Relaxed structures: Sr2AuSb

In Sr2AuSb, every Sr atom was replaced by Ca, Ba or La. Each began in the structure of Sr2AuSb, and the atoms and the lattice relaxed within its symmetry.

Sr2AuSb (P4/mmm), relaxed in PBEsol (our DFT code):
{"group": "P4/mmm", "cell": {"a": 5.448, "c": 3.94}, "sites": [["Au", "1a", 0, 0, 0], ["Sb", "1c", 0.5, 0.5, 0], ["Sr", "2e", 0, 0.5, 0.5]]}

Sr2AuSb (P4/mmm), relaxed in vdW-DF3-opt1 (Quantum ESPRESSO):
{"group": "P4/mmm", "cell": {"a": 5.448, "c": 3.937}, "sites": [["Au", "1a", 0, 0, 0], ["Sb", "1c", 0.5, 0.5, 0], ["Sr", "2e", 0, 0.5, 0.5]]}

Sr2AuSb (P4/mmm), relaxed in AM05 (SIESTA):
{"group": "P4/mmm", "cell": {"a": 5.485, "c": 3.96}, "sites": [["Au", "1a", 0, 0, 0], ["Sb", "1c", 0.5, 0.5, 0], ["Sr", "2e", 0, 0.5, 0.5]]}

Ca2AuSb (P4/mmm), relaxed in vdW-DF3-opt1 (Quantum ESPRESSO):
{"group": "P4/mmm", "cell": {"a": 5.165, "c": 3.759}, "sites": [["Au", "1a", 0, 0, 0], ["Ca", "2e", 0, 0.5, 0.5], ["Sb", "1c", 0.5, 0.5, 0]]}

Ca2AuSb (P4/mmm), relaxed in LDA (GPAW):
{"group": "P4/mmm", "cell": {"a": 5.088, "c": 3.732}, "sites": [["Au", "1a", 0, 0, 0], ["Ca", "2e", 0, 0.5, 0.5], ["Sb", "1c", 0.5, 0.5, 0]]}

Ca2AuSb (P4/mmm), relaxed in r2SCAN (our DFT code):
{"group": "P4/mmm", "cell": {"a": 5.242, "c": 3.803}, "sites": [["Au", "1a", 0, 0, 0], ["Ca", "2e", 0, 0.5, 0.5], ["Sb", "1c", 0.5, 0.5, 0]]}

Ca2AuSb (P4/mmm), relaxed in AM05 (SIESTA):
{"group": "P4/mmm", "cell": {"a": 5.17, "c": 3.811}, "sites": [["Au", "1a", 0, 0, 0], ["Ca", "2e", 0, 0.5, 0.5], ["Sb", "1c", 0.5, 0.5, 0]]}

Ba2AuSb (P4/mmm), relaxed in vdW-DF3-opt1 (Quantum ESPRESSO):
{"group": "P4/mmm", "cell": {"a": 5.699, "c": 4.137}, "sites": [["Au", "1a", 0, 0, 0], ["Ba", "2e", 0, 0.5, 0.5], ["Sb", "1c", 0.5, 0.5, 0]]}

Ba2AuSb (P4/mmm), relaxed in AM05 (SIESTA):
{"group": "P4/mmm", "cell": {"a": 5.732, "c": 4.164}, "sites": [["Au", "1a", 0, 0, 0], ["Ba", "2e", 0, 0.5, 0.5], ["Sb", "1c", 0.5, 0.5, 0]]}

La2AuSb (P4/mmm), relaxed in vdW-DF3-opt1 (Quantum ESPRESSO):
{"group": "P4/mmm", "cell": {"a": 5.278, "c": 3.999}, "sites": [["Au", "1a", 0, 0, 0], ["La", "2e", 0, 0.5, 0.5], ["Sb", "1c", 0.5, 0.5, 0]]}

La2AuSb (P4/mmm), relaxed in r2SCAN (our DFT code):
{"group": "P4/mmm", "cell": {"a": 5.348, "c": 4.044}, "sites": [["Au", "1a", 0, 0, 0], ["La", "2e", 0, 0.5, 0.5], ["Sb", "1c", 0.5, 0.5, 0]]}

La2AuSb (P4/mmm), relaxed in AM05 (SIESTA):
{"group": "P4/mmm", "cell": {"a": 5.271, "c": 3.997}, "sites": [["Au", "1a", 0, 0, 0], ["La", "2e", 0, 0.5, 0.5], ["Sb", "1c", 0.5, 0.5, 0]]}

Ba2AuSb (P4/mmm), held on the lattice of Sr2AuSb, relaxed in PBEsol (our DFT code):
{"group": "P4/mmm", "cell": {"a": 5.448, "c": 3.94}, "sites": [["Au", "1a", 0, 0, 0], ["Ba", "2e", 0, 0.5, 0.5], ["Sb", "1c", 0.5, 0.5, 0]]}

Ba2AuSb (P4/mmm), held on the lattice of Sr2AuSb, relaxed in vdW-DF3-opt1 (Quantum ESPRESSO):
{"group": "P4/mmm", "cell": {"a": 5.448, "c": 3.937}, "sites": [["Au", "1a", 0, 0, 0], ["Ba", "2e", 0, 0.5, 0.5], ["Sb", "1c", 0.5, 0.5, 0]]}

Ba2AuSb (P4/mmm), held on the lattice of Sr2AuSb, relaxed in LDA (GPAW):
{"group": "P4/mmm", "cell": {"a": 5.386, "c": 3.885}, "sites": [["Au", "1a", 0, 0, 0], ["Ba", "2e", 0, 0.5, 0.5], ["Sb", "1c", 0.5, 0.5, 0]]}

Ba2AuSb (P4/mmm), held on the lattice of Sr2AuSb, relaxed in r2SCAN (our DFT code):
{"group": "P4/mmm", "cell": {"a": 5.532, "c": 4.0}, "sites": [["Au", "1a", 0, 0, 0], ["Ba", "2e", 0, 0.5, 0.5], ["Sb", "1c", 0.5, 0.5, 0]]}

Ba2AuSb (P4/mmm), held on the lattice of Sr2AuSb, relaxed in AM05 (SIESTA):
{"group": "P4/mmm", "cell": {"a": 5.485, "c": 3.96}, "sites": [["Au", "1a", 0, 0, 0], ["Ba", "2e", 0, 0.5, 0.5], ["Sb", "1c", 0.5, 0.5, 0]]}
